Monoclinic HfW2NbSi4 from first principles

This crystal was built from HfW2TiSi4 (Pm; itself made from TiSi by substitution) by replacing Ti by Nb.

Our DFT code relaxed the cell in r2SCAN, with our DFT code's soft PAW datasets, plane waves to 500 eV, Gaussian smearing of 0.1 eV. A copy was also relaxed with PBEsol (our DFT code) and the machine-learned potential MACE-MPA-0.

Computing times, on virtual CPUs of a shared AMD EPYC server
Method | k-points | One run
r2SCAN (our DFT code) | 7×9×6 | 2.1 min on 1 CPU
PBEsol (our DFT code) | 7×9×6 | 1.7 min on 1 CPU
TM (VASP) | 7×9×6 | not given
r2SCAN+SOC (our DFT code) | 7×9×6 | 3.1 min on 2 CPUs
HSE06 (our DFT code) | 6×7×5 | 97 s on 4 CPUs
MACE-MPA-0 | n/a | under 1 s on 1 CPU
One run is the wall time to compute the 8-atom cell from scratch, at fixed geometry with those k-points, plus any analysis of its bands, orbitals and charges, which differs between methods.

The density of states is a broadened average over interpolated bands, and can be 20% or more from the value at the Fermi level itself.

The crystal is monoclinic (Pm). Its primitive cell in extended XYZ format, in Å:
8
Lattice="4.8917 0 0.0289 0 4.0342 0 0.0388 0 6.1338" pbc="T T T"
Si 4.219 2.017 3.506
Si 0.741 0 2.947
Si 1.75 0 5.738
Si 3.182 2.017 0.134
Nb 0.692 2.017 1.107
Hf 3.151 0 1.987
W 1.775 2.017 4.179
W 4.211 0 5.052

Property | r2SCAN | PBEsol | MACE-MPA-0
Formation energy (eV/atom) | −0.350 | −0.418 | −0.314
Volume per atom (Å³) | 15.13 | 14.98 | 15.24
Bulk modulus (GPa) | n/a | 205 | 187
Density of states at E_F (states/eV per atom) | 0.37 | 0.42 | n/a
Shear modulus (GPa) | n/a | 110 | 70
Debye temperature from elasticity (K) | n/a | 436 | 352
Highest phonon at Γ (cm⁻¹) | n/a | 431 | 401

It has no band gap in r2SCAN, and the states at the Fermi level are mainly W d and Nb d. It has none in HSE06 either.

At 0 K, MACE-MPA-0 finds it unstable, with imaginary vibration in a supercell of 64 atoms (down to 61i cm⁻¹).